Relaxed structures: ScTiMn4

In ScTiMn4, every Ti atom was replaced by Nb, Hf or Ta. Each began in the structure of ScTiMn4, and the atoms and the lattice relaxed within its symmetry.

ScTaMn4 (P4/mmm), spin-polarized, relaxed in OFR2 (VASP) (doubtful):
{"group": "P4/mmm", "cell": {"a": 2.95, "c": 9.63}, "sites": [["Mn", "2g", 0, 0, 0.3407], ["Mn", "2h", 0.5, 0.5, 0.2022], ["Sc", "1a", 0, 0, 0], ["Ta", "1d", 0.5, 0.5, 0.5]]}

ScHfMn4 (P4/mmm), held on the lattice of ScTiMn4, spin-polarized, relaxed in PBEsol (VASP):
{"group": "P4/mmm", "cell": {"a": 2.847, "c": 9.449}, "sites": [["Hf", "1d", 0.5, 0.5, 0.5], ["Mn", "2g", 0, 0, 0.3042], ["Mn", "2h", 0.5, 0.5, 0.182], ["Sc", "1a", 0, 0, 0]]}
